Computed properties of Sr6CuAg5Zn6 (P-62m)

This crystal was built from SrAgIn (P-62m) by replacing In by Zn, then replacing 16.7% of the Ag by Cu in an ordered pattern.

How was it computed?
Our DFT code relaxed the cell in r2SCAN, with our DFT code's soft PAW datasets, plane waves to 500 eV, Gaussian smearing of 0.1 eV. That geometry also served for the hybrid HSE06 (our DFT code). A copy was also relaxed with PBEsol (our DFT code) and the machine-learned potential PET-OMat-S.

Computing times, on virtual CPUs of a shared AMD EPYC server
Method | k-points | One run
r2SCAN (our DFT code) | 5×5×4 | 94 s on 2 CPUs
r2SCAN (VASP) | 5×5×4 | not given
PBEsol (our DFT code) | 5×5×4 | 97 s on 1 CPU
r2SCAN+D3(BJ) (our DFT code) | 5×5×4 | 79 s on 2 CPUs
HSE06 (our DFT code) | 5×5×4 | 2.8 min on 12 CPUs
HSE12s (our DFT code) | 5×5×4 | 2 min on 12 CPUs
PET-OMat-S | n/a | under 1 s on 1 CPU
One run is the wall time to compute the 18-atom cell from scratch, at fixed geometry with those k-points, plus any analysis of its bands, orbitals and charges, which differs between methods.

HSE06 tends to make a metal's bands too wide and its moments too large, so a GGA is often nearer to measurement. The density of states is a broadened average over interpolated bands, and can be 20% or more from the value at the Fermi level itself.

What does the calculation predict?
Formation energy (eV/atom): r2SCAN gives −0.173, PBEsol gives −0.166, PET-OMat-S gives −0.212
Volume per atom (Å³): r2SCAN gives 24.31, PBEsol gives 23.31, PET-OMat-S gives 25.01
Density of states within 0.4 eV of E_F (states/eV per atom): r2SCAN gives 0.61, HSE06 gives 0.54, PBEsol gives 0.61

It has no band gap in r2SCAN. It has none in HSE06 or HSE12s either.

What is known of its stability?
At 0 K, PBEsol finds a vibration that is very soft or unstable. Its r2SCAN energy of mixing from SrAgZn and SrCuZn in the P-62m structure is −7 meV/atom.

Where are the atoms?
{"space_group": "P-62m (No. 189)", "abc_angstrom": [7.579, 7.579, 8.796], "angles": [90, 90, 120], "sites": [["Sr", "3f", 0, 0.5935, 0], ["Sr", "3g", 0, 0.585, 0.5], ["Cu", "1a", 0, 0, 0], ["Ag", "1b", 0, 0, 0.5], ["Ag", "4h", 0.3333, 0.6667, 0.2488], ["Zn", "6i", 0, 0.2133, 0.2401]]}